CsSnF3 (Pnma)

The starting structure is Crystallography Open Database 1562486.

The geometry is from PBEsol (our DFT code, 420 eV cutoff) under symmetry constraints. Single-point runs followed with the hybrid HSE06 (VASP) and the hybrid HISS+SOC (our DFT code). Values from the machine-learned potential PET-MAD-S 1.6 follow a separate relaxation.

Computing times, on virtual CPUs of a shared AMD EPYC server
Method | k-points | One run
PBEsol (our DFT code) | 5×3×5 | 68 s on 1 CPU
r2SCAN (VASP) | 5×3×5 | not given
HSE06 (VASP) | 3×2×3 | not given
HISS+SOC (our DFT code) | 3×2×3 | 3.9 min on 8 CPUs
PET-MAD-S 1.6 | n/a | under 1 s on 1 CPU
One run is the wall time to compute the 20-atom cell from scratch, at fixed geometry with those k-points, plus any analysis of its bands, orbitals and charges, which differs between methods.

HISS is a doubly range-separated hybrid on PBE, with exact exchange only at middle range. A review of the runs doubts the volume per atom, band gap, harmonic-mean electron mass, harmonic-mean hole mass, bulk modulus, shear modulus and highest phonon at Γ, as this method may have relaxed the cell to another structure than the given one.

data_CsSnF3
_symmetry_space_group_name_H-M 'Pnma'
_symmetry_Int_Tables_number 62
_cell_length_a 6.751
_cell_length_b 4.509
_cell_length_c 14.436
_cell_angle_alpha 90
_cell_angle_beta 90
_cell_angle_gamma 90
loop_
_atom_site_label
_atom_site_fract_x
_atom_site_fract_y
_atom_site_fract_z
F1 0.0848 0.25 0.1356
F2 0.1867 0.25 0.5486
F3 0.2038 0.75 0.2365
Sn1 0.0443 0.75 0.1148
Cs1 0.0355 0.25 0.3563

Sn has 4 F at 2.05 to 2.29 Å.

At 0 K, PBEsol finds no imaginary vibration at the zone centre.

Property | Method and value
Band gap (eV) | PBEsol gives 3.58, HSE06 gives 4.64, HISS+SOC gives 5.00
Formation energy (eV/atom) | PBEsol gives −2.521, PET-MAD-S 1.6 gives −2.716
Volume per atom (Å³) | PBEsol gives 21.97, PET-MAD-S 1.6 gives 22.05
Bulk modulus (GPa) | PBEsol gives 15, PET-MAD-S 1.6 gives 19
Harmonic-mean electron mass (m_e) | PBEsol gives 1.075
Harmonic-mean hole mass (m_e) | PBEsol gives 1.67
Shear modulus (GPa) | PBEsol gives 8, PET-MAD-S 1.6 gives 9
Debye temperature from elasticity (K) | PBEsol gives 152, PET-MAD-S 1.6 gives 166
Highest TO phonon at Γ (cm⁻¹) | PBEsol gives 464, PET-MAD-S 1.6 gives 473

In PBEsol the gap is nearly direct; the valence edge is mainly Sn s, F p and Sn p.